Crystal record: Sn2Re2S7Se (P3m1)

This crystal was built from Mo2Re2S7Se (P3m1; itself made from MoS2 by substitution) by replacing Mo by Sn.

PBE+D3(BJ): plane-wave DFT (GPAW), gave the structure

Computing times, on virtual CPUs of a shared server
Method | k-points | One run
PBE+D3(BJ) (GPAW) | 12×12×2 | 2.9 min on 8 CPUs
r2SCAN (VASP) | 12×12×2 | not given
One run is the wall time to compute the 12-atom cell from scratch, at fixed geometry with those k-points, plus any analysis of its bands, orbitals and charges, which differs between methods.

A machine-learned potential finds that this structure, once disturbed, distorts and gains at least 10 meV per atom. The density of states is a broadened average over interpolated bands, and can be 20% or more from the value at the Fermi level itself. The formation energy's elemental references include the S8 molecule.

Property | PBE+D3(BJ)
Formation energy (eV/atom) | −0.251
Volume per atom (Å³) | 19.91
Density of states within 0.4 eV of E_F (states/eV per atom) | 0.35

It has no band gap in PBE+D3(BJ), and the states at the Fermi level are mainly Re d.

Trigonal, P3m1 (No. 156), with a = 3.432 Å, c = 23.429 Å
S 1b (1/3, 2/3, 0.3080), 1a (0, 0, 0.1932), 1b (1/3, 2/3, 0.4476), 1a (0, 0, 0.0535), 1a (0, 0, 0.6846), 1b (1/3, 2/3, 0.9354), 1a (0, 0, 0.5653)
Se 1b (1/3, 2/3, 0.8095)
Sn 1b (1/3, 2/3, 0.1236), 1a (0, 0, 0.3775)
Re 1b (1/3, 2/3, 0.6253), 1a (0, 0, 0.8766)